Relaxed structures: ZrHfO4

One point defect at a time was put into strained ZrHfO4: O vacancy (next to 2 Hf); Zr vacancy; Hf-on-Zr antisite. The perfect cell has 24 atoms. Its lattice was held, and the atoms relaxed.

ZrHfO4 (P-4m2), under +1% of biaxial strain in the (001) plane, relaxed in PBEsol (VASP):
{"group": "P-4m2", "cell": {"a": 3.605, "c": 5.134}, "sites": [["Hf", "1c", 0.5, 0.5, 0.5], ["O", "2g", 0, 0.5, 0.3013], ["O", "2g", 0, 0.5, 0.797], ["Zr", "1a", 0, 0, 0]]}

A neutral O vacancy (next to 2 Hf) in ZrHfO4 (P-4m2), under +1% of biaxial strain in the (001) plane, 24-atom cell, relaxed in PBEsol (VASP):
23
Lattice="0 -7.2098 0 7.2098 0 0 -3.6049 -3.6049 5.1337" pbc="T T T"
Zr 3.605 -3.589 0.008
Zr 3.605 -0.016 0.008
O 1.786 -7.284 1.045
O 5.424 -7.284 1.045
O 1.786 -3.531 1.045
O 5.424 -3.531 1.045
O 0 -5.407 1.543
O 3.605 -1.802 1.546
O 3.605 -5.407 1.551
Hf -1.767 -1.802 2.542
Hf 1.767 -1.802 2.542
Hf -1.785 -5.407 2.589
Hf 1.785 -5.407 2.589
O -1.788 -7.202 3.585
O 1.788 -7.202 3.585
O -1.788 -3.612 3.585
O 1.788 -3.612 3.585
O 0 -9.012 4.051
O 3.605 -9.012 4.09
O 0 -5.407 4.081
O 3.605 -5.407 4.147
Zr 3.605 -10.803 5.124
Zr 3.605 -7.221 5.124

A neutral Zr vacancy in ZrHfO4 (P-4m2), under +1% of biaxial strain in the (001) plane, 24-atom cell, spin-polarized, relaxed in PBEsol (VASP):
{"group": "I-4m2", "cell": {"a": 7.21, "c": 10.267}, "sites": [["Hf", "8h", 0.2471, 0.2529, 0.75], ["O", "8i", 0, 0.2339, 0.8909], ["O", "8i", 0, 0.2503, 0.3821], ["O", "8i", 0, 0.2698, 0.1442], ["O", "8i", 0, 0.2803, 0.6477], ["Zr", "2a", 0, 0, 0], ["Zr", "4f", 0, 0.5, 0.5058]]}

A neutral Hf-on-Zr antisite in ZrHfO4 (P-4m2), under +1% of biaxial strain in the (001) plane, 24-atom cell, relaxed in PBEsol (VASP):
{"group": "I-4m2", "cell": {"a": 7.21, "c": 10.267}, "sites": [["Hf", "2b", 0, 0, 0.5], ["Hf", "8h", 0.2498, 0.2502, 0.75], ["O", "8i", 0, 0.2477, 0.3996], ["O", "8i", 0, 0.2493, 0.8986], ["O", "8i", 0, 0.2499, 0.6505], ["O", "8i", 0, 0.2523, 0.1509], ["Zr", "2a", 0, 0, 0], ["Zr", "4f", 0, 0.5, 0.0006]]}
